Relaxed structures: Ti6CN5

One point defect at a time was put into Ti6CN5: Ti vacancy (site 4 of 4); B interstitial. The perfect cell has 24 atoms. Its lattice was held, and the atoms relaxed.

Ti6CN5 (Cmmm), relaxed in PBE:
{"group": "Cmmm", "cell": {"a": 4.256, "b": 12.809, "c": 4.255}, "sites": [["C", "2b", 0, 0.5, 0], ["N", "2d", 0, 0, 0.5], ["N", "4i", 0, 0.167, 0], ["N", "4j", 0, 0.3322, 0.5], ["Ti", "2a", 0, 0, 0], ["Ti", "2c", 0, 0.5, 0.5], ["Ti", "4i", 0, 0.3353, 0], ["Ti", "4j", 0, 0.1657, 0.5]]}

A neutral Ti vacancy (site 4 of 4) in Ti6CN5 (Cmmm), 24-atom cell, relaxed in PBE:
{"group": "C2/m", "cell": {"a": 8.511, "b": 8.51, "c": 6.749, "beta": 108.38}, "sites": [["C", "4g", 0, 0.2468, 0], ["N", "4i", 0.0836, 0, 0.3335], ["N", "4i", 0.0882, 0.5, 0.3495], ["N", "4i", 0.2427, 0, 0.9966], ["N", "8j", 0.1665, 0.2497, 0.6672], ["Ti", "2a", 0, 0, 0], ["Ti", "4e", 0.25, 0.25, 0], ["Ti", "4i", 0.1627, 0.5, 0.6828], ["Ti", "4i", 0.1762, 0, 0.677], ["Ti", "8j", 0.0809, 0.253, 0.3226]]}

A neutral B interstitial in Ti6CN5 (Cmmm), 24-atom cell, relaxed in PBE:
25
Lattice="4.2557 0 -4.2552 4.2557 0 4.2552 -2.1279 -6.4043 0" pbc="T T T"
N 4.306 -4.219 -2.194
Ti 2.171 -0.04 -2.167
Ti 2.172 -4.313 -2.122
N 2.208 -2.185 -2.123
Ti 4.294 -2.182 -2.149
N 4.278 -0.038 -2.134
N -0.071 -2.063 -0.194
Ti 4.262 -4.35 -0.06
Ti 0.078 -4.298 -0.071
N 4.25 -2.198 -0.086
Ti 2.187 -2.129 -0.055
C 6.515 -0.161 -0.136
C 2.197 -0.022 -0.062
Ti 4.291 -0.044 -0.052
N 2.169 -4.303 -0.019
N 6.429 -4.299 -0.035
Ti -1.971 -6.262 0.103
Ti 6.255 -2.327 0.118
Ti 4.443 -2.41 1.921
Ti -0.073 -6.21 1.982
N 4.293 -4.395 2.063
Ti 2.172 -4.301 2.081
N 2.312 -2.086 2.194
N 4.193 -0.176 2.186
B 3.246 -1.15 3.14
